Relaxed structures: Sc2InN3

The amount of Zr in Sc2InN3 was varied, by putting it in place of one Sc atom in cells of 30 and 12 atoms. In each cell the atoms and the lattice relaxed.

Sc2InN3 (Immm), relaxed in r2SCAN+SOC:
{"group": "Immm", "cell": {"a": 3.23, "b": 4.557, "c": 9.62}, "sites": [["In", "2a", 0, 0, 0], ["N", "2d", 0, 0.5, 0], ["N", "4j", 0, 0.5, 0.3251], ["Sc", "4i", 0, 0, 0.3328]]}

Zr substituting for Sc in Sc2InN3 (Immm), 10% Zr, relaxed in r2SCAN:
30
Lattice="4.8466 2.282 -4.8297 4.8466 2.282 4.8297 6.4618 -4.5632 0" pbc="T T T"
In 4.847 2.282 -4.796
Sc 6.462 0.005 -3.218
Sc 9.692 -0.004 -3.218
N 9.688 -2.278 -3.15
N 6.467 2.279 -3.15
N 4.845 -0.002 -1.678
N 8.077 0 -1.683
N 11.31 0.002 -1.678
Sc 8.088 -2.269 -1.603
Sc 4.847 2.282 -1.622
Sc 8.067 2.269 -1.603
N 3.231 -2.282 -0.001
N 6.46 -2.285 0.002
N 9.702 -2.283 0.006
In 3.22 -0.014 -0.01
In 6.472 -0.017 -0.011
In 9.683 0.018 -0.011
In 12.935 0.015 -0.01
N 6.453 2.284 0.006
N 9.695 2.286 0.002
Sc 8.059 -2.278 1.609
Zr 4.847 2.282 1.614
Sc 8.095 2.279 1.609
N 4.844 0.024 1.679
N 8.077 0 1.678
N 11.311 -0.023 1.679
N 9.706 -2.282 3.138
N 6.449 2.283 3.138
Sc 6.469 -0.016 3.226
Sc 9.686 0.017 3.226

Zr substituting for Sc in Sc2InN3 (Immm), 10% Zr, relaxed in PBE:
30
Lattice="4.8738 2.2946 -4.8577 4.8738 2.2946 4.8577 6.4978 -4.5881 0" pbc="T T T"
In 4.874 2.295 -4.822
N 9.742 -2.29 -3.153
Sc 6.499 0.005 -3.236
Sc 9.747 -0.004 -3.236
N 6.503 2.291 -3.153
N 4.872 -0.002 -1.702
N 8.123 0.001 -1.707
N 11.373 0.003 -1.702
Sc 8.132 -2.281 -1.614
Sc 4.874 2.295 -1.631
Sc 8.113 2.283 -1.614
N 3.249 -2.294 -0.001
N 6.497 -2.297 0.002
N 9.757 -2.296 0.007
In 3.238 -0.014 -0.01
In 6.508 -0.017 -0.011
In 9.737 0.018 -0.011
In 13.007 0.015 -0.01
N 6.488 2.297 0.007
N 9.748 2.298 0.002
Sc 8.105 -2.29 1.619
Zr 4.874 2.295 1.626
Sc 8.141 2.291 1.619
N 4.871 0.026 1.703
N 8.123 0.001 1.701
N 11.374 -0.025 1.703
N 9.761 -2.294 3.141
N 6.484 2.295 3.141
Sc 6.505 -0.016 3.244
Sc 9.74 0.017 3.244

Zr substituting for Sc in Sc2InN3 (Immm), 10% Zr, relaxed in r2SCAN+SOC:
30
Lattice="4.8463 2.2818 -4.829 4.8463 2.2818 4.829 6.4614 -4.5629 0" pbc="T T T"
In 4.846 2.282 -4.795
Sc 6.462 0.005 -3.218
Sc 9.692 -0.004 -3.218
N 9.688 -2.278 -3.15
N 6.467 2.279 -3.15
N 4.845 -0.002 -1.678
N 8.077 0 -1.683
N 11.309 0.003 -1.678
Sc 8.087 -2.268 -1.603
Sc 4.846 2.282 -1.622
Sc 8.067 2.269 -1.603
N 3.231 -2.281 -0.001
N 6.46 -2.285 0.002
N 9.701 -2.283 0.006
In 3.22 -0.014 -0.01
In 6.472 -0.017 -0.011
In 9.682 0.018 -0.011
In 12.934 0.015 -0.01
N 6.453 2.284 0.006
N 9.694 2.285 0.002
Sc 8.059 -2.278 1.609
Zr 4.846 2.282 1.614
Sc 8.095 2.279 1.609
N 4.844 0.024 1.679
N 8.077 0 1.677
N 11.31 -0.023 1.679
N 9.706 -2.282 3.138
N 6.448 2.282 3.138
Sc 6.469 -0.016 3.226
Sc 9.685 0.017 3.226

Zr substituting for Sc in Sc2InN3 (Immm), 25% Zr, relaxed in r2SCAN:
12
Lattice="-1.6187 -2.2876 -4.8458 1.6187 2.2876 -4.8458 3.236 -4.5743 0" pbc="T T T"
In 0 0 -9.685
Sc 1.618 -2.287 -8.077
N -0.007 -2.288 -6.525
N 3.243 -2.286 -6.525
Sc 0 0 -6.455
In 1.618 -2.287 -4.864
N 1.624 -4.573 -4.839
N 1.612 -0.001 -4.839
N 0.002 -2.27 -3.181
N 3.234 -2.305 -3.181
Zr 0 0 -3.229
Sc 1.618 -2.287 -1.596

Zr substituting for Sc in Sc2InN3 (Immm), 25% Zr, relaxed in PBE:
12
Lattice="-1.6277 -2.2991 -4.8775 1.6277 2.2991 -4.8775 3.2544 -4.5975 0" pbc="T T T"
In 0 0 -9.746
Sc 1.627 -2.299 -8.129
N -0.007 -2.3 -6.588
N 3.261 -2.298 -6.588
Sc 0 0 -6.499
N 1.635 -4.596 -4.87
In 1.627 -2.299 -4.895
N 1.62 -0.001 -4.87
N 0.003 -2.28 -3.184
N 3.252 -2.318 -3.184
Zr 0 0 -3.246
Sc 1.627 -2.299 -1.61

Zr substituting for Sc in Sc2InN3 (Immm), 25% Zr, relaxed in r2SCAN+SOC:
12
Lattice="-1.6186 -2.2875 -4.8453 1.6186 2.2875 -4.8453 3.2359 -4.574 0" pbc="T T T"
In 0 0 -9.684
Sc 1.618 -2.287 -8.076
N -0.007 -2.288 -6.524
N 3.243 -2.286 -6.524
Sc 0 0 -6.455
In 1.618 -2.287 -4.863
N 1.624 -4.573 -4.838
N 1.612 -0.001 -4.838
N 0.002 -2.269 -3.181
N 3.234 -2.305 -3.181
Zr 0 0 -3.229
Sc 1.618 -2.287 -1.595
